Relaxed structures: LaNdO3

In LaNdO3, every La atom was replaced by Sc, Y or Gd. Each began in the structure of LaNdO3, and the atoms and the lattice relaxed within its symmetry.

YNdO3 (P3m1), held on the lattice of LaNdO3, spin-polarized, relaxed in PBE (VASP):
{"group": "P3m1", "cell": {"a": 3.873, "c": 6.155}, "sites": [["Nd", "1c", "2/3", "1/3", 0.2305], ["O", "1a", 0, 0, 0.3633], ["O", "1b", "1/3", "2/3", 0.0135], ["O", "1c", "2/3", "1/3", 0.6647], ["Y", "1a", 0, 0, 0.7279]]}
